NaBiO3 (R3c)

This crystal was built from NaNbO3 (R3c) by replacing Nb by Bi.

We optimised the atoms and lattice with plane-wave LDA in Quantum ESPRESSO, keeping the symmetry. We then ran G0W0@PBEsol (VASP) on the result. For comparison we relaxed it with the machine-learned potential MACE-MPA-0+D3(BJ).

Computing times, on virtual CPUs of a shared server
Method | k-points | One run
LDA (Quantum ESPRESSO) | 6×6×6 | 4.3 min on 2 CPUs
rSCAN (VASP) | 6×6×6 | not given
B3LYP (VASP) | 3×3×3 | not given
G0W0@PBEsol (VASP) | 3×3×3 | not given
MACE-MPA-0+D3(BJ) | n/a | under 1 s on 1 CPU
One run is the wall time to compute the 10-atom cell from scratch, at fixed geometry with those k-points, plus any analysis of its bands, orbitals and charges, which differs between methods.

The G0W0@PBEsol gap is rough, as its k-mesh is coarse. Spin-orbit coupling is left out of the properties listed below, though the crystal holds Bi. In LDA, the valence edge lies off the points of symmetry and was only roughly located, which at times puts the hole mass 10% or more off.

The crystal is trigonal (R3c). Its primitive cell in extended XYZ format, in Å:
10
Lattice="2.8106 1.6227 4.6947 -2.8106 1.6227 4.6947 0 -3.2454 4.6947" pbc="T T T"
O 0.629 1.719 8.151
O 1.174 -1.404 8.151
O -1.803 -0.315 8.151
O -1.007 1.308 5.804
O -0.629 -1.526 5.804
O 1.636 0.218 5.804
Na 0 0 4
Na 0 0 11.043
Bi 0 0 0.116
Bi 0 0 7.158

Property | Method and value
Band gap (eV) | LDA gives 0.64, G0W0@PBEsol gives 1.43
Formation energy (eV/atom) | LDA gives −1.354, MACE-MPA-0+D3(BJ) gives −1.349
Volume per atom (Å³) | LDA gives 12.85, MACE-MPA-0+D3(BJ) gives 13.42
Bulk modulus (GPa) | MACE-MPA-0+D3(BJ) gives 99
Harmonic-mean electron mass (m_e) | LDA gives 0.577
Harmonic-mean hole mass (m_e) | LDA gives 6.25

In LDA the valence edge is mainly O p; the conduction edge is mainly O p. In GPAW, LDA gives a harmonic-mean hole mass of 6.87 m_e. The hybrid B3LYP in the program VASP disagrees on the band gap, giving 1.97 eV.

A sample of this composition has been made, with a cell that fits R-3 (Kumada et al., 2000).

At 0 K, MACE-MPA-0+D3(BJ) finds no imaginary vibration in a supercell of 80 atoms.